Orthorhombic Pt3SiGe from first principles

This crystal was modelled from Pt3Ge2 (Cmcm) by replacing 50% of the Ge by Si in an ordered pattern.

GPAW relaxed the cell in PBEsol, with GPAW's PBE PAW data sets, plane waves to 500 eV, Gaussian smearing of 0.1 eV. A copy was also relaxed with the machine-learned potential MACE-MPA-0.

Computing times, on virtual CPUs of a shared server
Method | k-points | One run
PBEsol (GPAW) | 9×9×4 | 2.2 min on 8 CPUs
r2SCAN (VASP) | 9×9×4 | not given
MACE-MPA-0 | n/a | under 1 s on 1 CPU
One run is the wall time to compute the 10-atom cell from scratch, at fixed geometry with those k-points, plus any analysis of its bands, orbitals and charges, which differs between methods.

The density of states is a broadened average over interpolated bands, and can be 20% or more from the value at the Fermi level itself.

The crystal is orthorhombic (Cmcm). Its primitive cell in fractional coordinates:
a, b, c = 6.249, 6.249, 7.494 Å; α, β, γ = 90°, 90°, 148.04°
Ge 0.5 0.5 0
Ge 0.5 0.5 0.5
Si 0.7559 0.2441 0.75
Si 0.2441 0.7559 0.25
Pt 0.96 0.04 0.75
Pt 0.04 0.96 0.25
Pt 0.1642 0.8358 0.9384
Pt 0.8358 0.1642 0.0616
Pt 0.8358 0.1642 0.4384
Pt 0.1642 0.8358 0.5616

Method | Formation energy (eV/atom) | Volume per atom (Å³) | Bulk modulus (GPa) | Density of states within 0.4 eV of E_F (states/eV per atom)
PBEsol | −0.579 | 15.49 | n/a | 0.36
MACE-MPA-0 | −0.566 | 15.91 | 182 | n/a

It has no band gap in PBEsol, and the states at the Fermi level are mainly Pt d.

At 0 K, MACE-MPA-0 finds it unstable, with imaginary vibration in a supercell of 80 atoms (down to 33i cm⁻¹). Its PBEsol energy of mixing from Pt3Ge2 and Pt3Si2 in the Cmcm structure is −11 meV/atom.